Relaxed structures: KIn4

In KIn4, every K atom was replaced by Rb or Sr. Each began in the structure of KIn4, and the atoms and the lattice relaxed within its symmetry.

KIn4 (I4/mmm), relaxed in r2SCAN (our DFT code):
{"group": "I4/mmm", "cell": {"a": 4.848, "c": 12.738}, "sites": [["In", "4d", 0, 0.5, 0.25], ["In", "4e", 0, 0, 0.3878], ["K", "2a", 0, 0, 0]]}

KIn4 (I4/mmm), relaxed in PBEsol (our DFT code):
{"group": "I4/mmm", "cell": {"a": 4.805, "c": 12.684}, "sites": [["In", "4d", 0, 0.5, 0.25], ["In", "4e", 0, 0, 0.3881], ["K", "2a", 0, 0, 0]]}

KIn4 (I4/mmm), relaxed in BEEF-vdW (VASP):
{"group": "I4/mmm", "cell": {"a": 5.069, "c": 13.033}, "sites": [["In", "4d", 0, 0.5, 0.25], ["In", "4e", 0, 0, 0.3864], ["K", "2a", 0, 0, 0]]}

KIn4 (I4/mmm), relaxed in r2SCAN+SOC (our DFT code):
{"group": "I4/mmm", "cell": {"a": 4.847, "c": 12.723}, "sites": [["In", "4d", 0, 0.5, 0.25], ["In", "4e", 0, 0, 0.3878], ["K", "2a", 0, 0, 0]]}

KIn4 (I4/mmm), relaxed in HSEsol (our DFT code):
{"group": "I4/mmm", "cell": {"a": 4.781, "c": 12.611}, "sites": [["In", "4d", 0, 0.5, 0.25], ["In", "4e", 0, 0, 0.3883], ["K", "2a", 0, 0, 0]]}

KIn4 (I4/mmm), relaxed in HSE06 (our DFT code):
{"group": "I4/mmm", "cell": {"a": 4.866, "c": 12.78}, "sites": [["In", "4d", 0, 0.5, 0.25], ["In", "4e", 0, 0, 0.388], ["K", "2a", 0, 0, 0]]}

RbIn4 (I4/mmm), relaxed in BEEF-vdW (VASP):
{"group": "I4/mmm", "cell": {"a": 5.2, "c": 12.924}, "sites": [["In", "4d", 0, 0.5, 0.25], ["In", "4e", 0, 0, 0.3829], ["Rb", "2a", 0, 0, 0]]}

RbIn4 (I4/mmm), relaxed in r2SCAN+SOC (our DFT code):
{"group": "I4/mmm", "cell": {"a": 4.928, "c": 12.731}, "sites": [["In", "4d", 0, 0.5, 0.25], ["In", "4e", 0, 0, 0.386], ["Rb", "2a", 0, 0, 0]]}

RbIn4 (I4/mmm), relaxed in HSEsol (our DFT code):
{"group": "I4/mmm", "cell": {"a": 4.851, "c": 12.627}, "sites": [["In", "4d", 0, 0.5, 0.25], ["In", "4e", 0, 0, 0.3868], ["Rb", "2a", 0, 0, 0]]}

RbIn4 (I4/mmm), relaxed in HSE06 (our DFT code):
{"group": "I4/mmm", "cell": {"a": 4.941, "c": 12.803}, "sites": [["In", "4d", 0, 0.5, 0.25], ["In", "4e", 0, 0, 0.3864], ["Rb", "2a", 0, 0, 0]]}

SrIn4 (I4/mmm), relaxed in BEEF-vdW (VASP):
{"group": "I4/mmm", "cell": {"a": 5.022, "c": 12.52}, "sites": [["In", "4d", 0, 0.5, 0.25], ["In", "4e", 0, 0, 0.386], ["Sr", "2a", 0, 0, 0]]}

SrIn4 (I4/mmm), relaxed in r2SCAN+SOC (our DFT code):
{"group": "I4/mmm", "cell": {"a": 4.907, "c": 12.104}, "sites": [["In", "4d", 0, 0.5, 0.25], ["In", "4e", 0, 0, 0.3851], ["Sr", "2a", 0, 0, 0]]}

SrIn4 (I4/mmm), relaxed in HSE06 (our DFT code):
{"group": "I4/mmm", "cell": {"a": 4.942, "c": 12.093}, "sites": [["In", "4d", 0, 0.5, 0.25], ["In", "4e", 0, 0, 0.3848], ["Sr", "2a", 0, 0, 0]]}

SrIn4 (I4/mmm), held on the lattice of KIn4, relaxed in r2SCAN (our DFT code):
{"group": "I4/mmm", "cell": {"a": 4.848, "c": 12.739}, "sites": [["In", "4d", 0, 0.5, 0.25], ["In", "4e", 0, 0, 0.3871], ["Sr", "2a", 0, 0, 0]]}

SrIn4 (I4/mmm), held on the lattice of KIn4, relaxed in PBEsol (our DFT code):
{"group": "I4/mmm", "cell": {"a": 4.805, "c": 12.683}, "sites": [["In", "4d", 0, 0.5, 0.25], ["In", "4e", 0, 0, 0.3878], ["Sr", "2a", 0, 0, 0]]}

SrIn4 (I4/mmm), held on the lattice of KIn4, relaxed in BEEF-vdW (VASP):
{"group": "I4/mmm", "cell": {"a": 5.077, "c": 13.004}, "sites": [["In", "4d", 0, 0.5, 0.25], ["In", "4e", 0, 0, 0.3869], ["Sr", "2a", 0, 0, 0]]}

SrIn4 (I4/mmm), held on the lattice of KIn4, relaxed in r2SCAN+SOC (our DFT code):
{"group": "I4/mmm", "cell": {"a": 4.847, "c": 12.723}, "sites": [["In", "4d", 0, 0.5, 0.25], ["In", "4e", 0, 0, 0.387], ["Sr", "2a", 0, 0, 0]]}

SrIn4 (I4/mmm), held on the lattice of KIn4, relaxed in HSE06 (our DFT code):
{"group": "I4/mmm", "cell": {"a": 4.866, "c": 12.778}, "sites": [["In", "4d", 0, 0.5, 0.25], ["In", "4e", 0, 0, 0.3871], ["Sr", "2a", 0, 0, 0]]}
